Relaxed structures: BaYCuSe3

Films of BaYCuSe3 with (010) faces were cut to different thicknesses. Each has the bulk's composition, and bare surfaces. Indices refer to the conventional cell of the ordered crystal (P21/m). The in-plane lattice was held at the bulk's, and all atoms relaxed.

The (010) surface of BaYCuSe3 (P21/m), 4.1 Å film, relaxed in HSE06:
12
Lattice="9.2322 0.017 0 -2.3536 8.4856 0 0 0 15.0469" pbc="T T F"
Se 7.7 0.673 5.832
Se 7.286 5.377 6.09
Cu 5.486 0.246 6.657
Ba 1.409 1.536 6.927
Y 6.84 2.882 7.097
Se 2.505 6.438 7.182
Se 4.374 2.065 7.865
Y 0.038 5.62 7.95
Ba 5.47 6.966 8.12
Cu 1.392 8.257 8.39
Se -0.407 3.126 8.957
Se -0.822 7.83 9.215

The (010) surface of BaYCuSe3 (P21/m), 4.1 Å film, relaxed in PBEsol:
12
Lattice="9.0917 0.0004 0 -2.3328 8.3797 0 0 0 15.0469" pbc="T T F"
Se 7.526 0.638 5.777
Se 7.147 5.418 6.179
Cu 5.402 0.253 6.709
Ba 1.391 1.385 6.835
Y 6.709 2.866 7.032
Se 2.478 6.345 7.171
Se 4.281 2.035 7.876
Y 0.05 5.514 8.015
Ba 5.368 6.995 8.212
Cu 1.357 8.127 8.338
Se -0.388 2.962 8.867
Se -0.767 7.742 9.269

The (010) surface of BaYCuSe3 (P21/m), 4.1 Å film, relaxed in r2SCAN:
12
Lattice="9.2277 0.0028 0 -2.3655 8.5083 0 0 0 15.0469" pbc="T T F"
Se 7.657 0.656 5.836
Se 7.244 5.399 6.112
Cu 5.496 0.25 6.729
Ba 1.413 1.513 6.872
Y 6.825 2.885 7.103
Se 2.496 6.457 7.141
Se 4.367 2.054 7.906
Y 0.037 5.626 7.944
Ba 5.449 6.999 8.174
Cu 1.366 8.261 8.318
Se -0.382 3.112 8.935
Se -0.794 7.856 9.211

The (010) surface of BaYCuSe3 (P21/m), 6.1 Å film, relaxed in HSE06:
18
Lattice="9.2322 0.017 0 -2.3536 8.4856 0 0 0 17.0937" pbc="T T F"
Se 1.708 7.44 5.931
Ba 1.785 1.29 6.411
Se 6.673 4.665 6.421
Se 7.877 0.838 6.539
Y -0.138 5.617 6.735
Cu 5.549 0.586 6.884
Se 4.317 1.96 8.547
Y 7.134 2.69 8.547
Se 0.823 3.749 8.547
Ba 5.203 6.69 8.547
Se -0.961 7.503 8.547
Cu 1.494 7.94 8.547
Cu 5.549 0.586 10.209
Y -0.138 5.617 10.359
Se 7.877 0.838 10.555
Ba 1.785 1.29 10.682
Se 6.673 4.665 10.673
Se 1.708 7.44 11.162

The (010) surface of BaYCuSe3 (P21/m), 6.1 Å film, relaxed in PBEsol:
18
Lattice="9.0917 0.0004 0 -2.3328 8.3797 0 0 0 17.0937" pbc="T T F"
Se 1.74 7.356 6.038
Ba 1.755 1.261 6.44
Se 6.543 4.601 6.428
Se 7.74 0.8 6.559
Y -0.126 5.529 6.762
Cu 5.469 0.588 7.068
Se 4.202 2.008 8.547
Y 7.028 2.669 8.547
Se 0.819 3.66 8.547
Ba 5.058 6.562 8.547
Se -0.989 7.407 8.547
Cu 1.439 7.779 8.547
Cu 5.469 0.588 10.025
Y -0.126 5.529 10.331
Se 7.74 0.8 10.535
Ba 1.755 1.261 10.654
Se 6.543 4.601 10.665
Se 1.74 7.356 11.056

The (010) surface of BaYCuSe3 (P21/m), 6.1 Å film, relaxed in r2SCAN:
18
Lattice="9.2277 0.0028 0 -2.3655 8.5083 0 0 0 17.0937" pbc="T T F"
Se 1.753 7.46 5.992
Ba 1.768 1.289 6.406
Se 6.674 4.672 6.406
Se 7.833 0.817 6.541
Y -0.127 5.631 6.741
Cu 5.541 0.576 7.023
Se 4.288 2.007 8.547
Y 7.125 2.7 8.547
Se 0.818 3.743 8.547
Ba 5.149 6.668 8.547
Se -0.971 7.524 8.547
Cu 1.484 7.932 8.547
Cu 5.541 0.576 10.07
Y -0.127 5.631 10.353
Se 7.833 0.817 10.552
Ba 1.768 1.289 10.688
Se 6.674 4.672 10.688
Se 1.753 7.46 11.102

The (010) surface of BaYCuSe3 (P21/m), 8.2 Å film, relaxed in HSE06:
24
Lattice="9.2322 0.017 0 -2.3536 8.4856 0 0 0 19.1406" pbc="T T F"
Se 1.716 7.421 6.014
Se 7.729 0.936 6.342
Se 6.685 4.823 6.287
Ba 1.696 1.324 6.659
Cu 5.411 0.7 6.843
Y -0.157 5.765 7.023
Ba 4.974 6.775 8.092
Y 7.026 2.814 8.218
Se 4.313 1.941 8.644
Se 0.563 3.721 8.634
Cu 1.529 7.9 8.617
Se -0.955 7.59 8.866
Se 7.834 0.913 10.275
Cu 5.35 0.602 10.523
Se 6.315 4.781 10.507
Se 2.566 6.562 10.496
Y -0.147 5.688 10.923
Ba 1.905 1.728 11.048
Y 7.035 2.737 12.117
Cu 1.468 7.802 12.298
Ba 5.183 7.179 12.482
Se -0.85 7.566 12.799
Se 0.193 3.68 12.853
Se 5.162 1.082 13.126

The (010) surface of BaYCuSe3 (P21/m), 8.2 Å film, relaxed in PBEsol:
24
Lattice="9.0917 0.0004 0 -2.3328 8.3797 0 0 0 19.1406" pbc="T T F"
Se 1.742 7.343 6.096
Se 6.586 4.761 6.308
Se 7.597 0.921 6.374
Ba 1.673 1.306 6.698
Cu 5.336 0.706 6.984
Y -0.133 5.695 7.075
Ba 4.865 6.675 8.09
Y 6.914 2.789 8.247
Se 4.218 1.937 8.693
Se 0.583 3.655 8.667
Cu 1.489 7.801 8.653
Se -0.958 7.516 8.892
Se 7.716 0.864 10.249
Se 2.54 6.444 10.447
Cu 5.27 0.579 10.488
Se 6.176 4.725 10.473
Y -0.155 5.591 10.893
Ba 1.894 1.705 11.05
Y 6.892 2.685 12.066
Cu 1.422 7.674 12.157
Ba 5.086 7.074 12.443
Se 0.173 3.619 12.832
Se -0.838 7.459 12.767
Se 5.017 1.037 13.045

The (010) surface of BaYCuSe3 (P21/m), 8.2 Å film, relaxed in r2SCAN:
24
Lattice="9.2277 0.0028 0 -2.3655 8.5083 0 0 0 19.1406" pbc="T T F"
Se 1.776 7.422 6.055
Se 7.697 0.919 6.337
Se 6.706 4.831 6.273
Ba 1.697 1.327 6.651
Cu 5.416 0.681 6.935
Y -0.132 5.783 7.041
Ba 4.945 6.761 8.075
Y 7.021 2.816 8.206
Se 0.57 3.718 8.64
Cu 1.536 7.931 8.64
Se 4.306 1.948 8.654
Se -0.937 7.621 8.87
Se 7.799 0.89 10.27
Cu 5.327 0.581 10.5
Se 6.292 4.793 10.501
Se 2.557 6.563 10.487
Y -0.159 5.695 10.934
Ba 1.917 1.75 11.065
Y 6.994 2.728 12.1
Cu 1.446 7.831 12.206
Ba 5.165 7.184 12.49
Se -0.835 7.592 12.803
Se 0.156 3.68 12.867
Se 5.086 1.089 13.085
